Computed properties of SnSi2CGe2 (P3m1)

The starting structure is that of SiGe (P6_3mc), with 1/3 of the Si replaced by Sn and 1/3 of the Ge replaced by C in one ordered arrangement.

How was it computed?
The geometry is from PBE (VASP, 520 eV cutoff) under symmetry constraints. Values from the machine-learned potential SevenNet-0 follow a separate relaxation.

Computing times, on virtual CPUs of a shared server
Method | k-points | One run
PBE (VASP) | 8×8×1 | 3.6 min on 1 CPU
LAK (VASP) | 8×8×1 | 18 min on 1 CPU
HSE06 (VASP) | 4×4×1 | 8.3 min on 1 CPU
SevenNet-0 | n/a | under 1 s on 1 CPU
One run is the wall time to compute the 12-atom cell from scratch, at fixed geometry with those k-points, plus any analysis of its bands, orbitals and charges, which differs between methods.

The formation energy's elemental references include diamond-cubic C.

What does the calculation predict?
Formation energy (eV/atom): PBE gives 0.427, SevenNet-0 gives 0.368
Bulk modulus (GPa): SevenNet-0 gives 67

What is known of its stability?
At 0 K, SevenNet-0 finds it unstable, with imaginary vibration in a supercell of 48 atoms (down to 25i cm⁻¹). In PBE it is unstable against its elements.

Where are the atoms?
The crystal is trigonal (P3m1). Its primitive cell in extended XYZ format, in Å:
12
Lattice="3.8102 0 0 -1.9051 -3.2997 0 0 0 -19.1764" pbc="T T T"
C 0 0 -16.141
C 0 0 -3.16
Si 0 0 -6.96
Si 0 -2.2 -10.258
Si 0 0 -1.236
Si 0 -2.2 -3.662
Ge 0 -2.2 -0.34
Ge 0 0 -9.386
Ge 0 -2.2 -12.654
Ge 0 -2.2 -6.095
Sn 0 0 -13.942
Sn 0 -2.2 -16.842